Tetragonal W4MoAl from first principles

This crystal was derived from V4MoAl (P4/mmm) by replacing V by W.

Our DFT code relaxed the cell in r2SCAN, with our DFT code's soft PAW datasets, plane waves to 500 eV, Gaussian smearing of 0.1 eV. A copy was also relaxed with PBEsol (our DFT code).

Computing times, on virtual CPUs of a shared AMD EPYC server
Method | k-points | One run
r2SCAN (our DFT code) | 12×12×4 | 35 s on 1 CPU
PBEsol (our DFT code) | 12×12×4 | 26 s on 1 CPU
r2SCAN+rVV10 (VASP) | 12×12×4 | not given
OFR2 (VASP) | 12×12×4 | not given
HSE06 (our DFT code) | 10×10×3 | 24 s on 4 CPUs
HISS (our DFT code) | 10×10×3 | 36 s on 4 CPUs
PBEsol+DMFT (w2dynamics) | 14×14×6 | not given
One run is the wall time to compute the 6-atom cell from scratch, at fixed geometry with those k-points, plus any analysis of its bands, orbitals and charges, which differs between methods. DMFT's k-points and times are for primitive cells, which can have fewer atoms, and one run covers its bands and all the iterations of its loop.

The plasma energy is the unscreened one, from the bands' slopes on the Fermi surface, which was sampled on a fine grid of its own, and not on the k-mesh. It is not the plasmon's energy, which is shifted by transitions between bands. Among metals that have been measured, Drude fits to optical data mostly come within 10% of such values for simple and noble metals. They are up to about 40% lower for transition metals and their compounds, and lower still for strongly correlated ones. The mean over directions is a root mean square. Spin-orbit coupling can matter with W: in tests on metals with 5d elements, it lowered the plasma energy by 5% typically and 17% at most. The resistivity is only the part that phonons cause in a perfect, ordered crystal, by the Boltzmann equation with harmonic phonons and no thermal expansion. In tests, half of 74 compounds measured 1.1 to 2 times r2SCAN's value, or 1.2 to 2.1 times PBEsol's, in part from their defects. A quarter measured more, carbides often several times as much, and a few about a third less than was computed. Spin-orbit coupling is left out, and can matter with W: in tests with Ta, W, Re, Ir and Pt, leaving it out put the resistivity 4 to 36% low. With a mean free path under about 3 nm a real metal's resistivity begins to saturate. That is left out, and may be why PBEsol puts titanium's and vanadium's about 25% high. The mean over directions is the inverse of the mean conductivity, and is near a polycrystal's value.

The crystal is tetragonal (P4/mmm). Its primitive cell in POSCAR format:
W4MoAl
1.0
3.2206 0 0
0 3.2206 0
0 0 9.0458
Al W Mo
1 4 1
Direct
0.5 0.5 0.5
0 0 0.3375
0 0 0.6625
0.5 0.5 0.173
0.5 0.5 0.827
0 0 0

Method | Formation energy (eV/atom) | Volume per atom (Å³) | Resistivity from phonons at 300 K (mean over directions), in μΩ cm | Drude plasma energy (mean over directions), in eV
r2SCAN | 0.099 | 15.64 | n/a | 4.33
PBEsol | 0.097 | 15.45 | 80.7 | 3.88

It has no band gap in r2SCAN, and the states at the Fermi level are mainly W d. It has none in HSE06 or HISS either. Dynamical mean-field theory (PBEsol+DMFT in w2dynamics; U = 3.2 eV and J = 0.53 eV on Mo d) describes the paramagnet at 600 K. Such results depend on U and J. The paramagnet is a Fermi liquid. It has a mass enhancement of 1.0 and no large unscreened d moment.

At 0 K, r2SCAN finds an imaginary vibration in a supercell of 192 atoms, which may only come from too few k-points, though PBEsol finds no imaginary vibration in a supercell of 192 atoms. In r2SCAN it is unstable against its elements.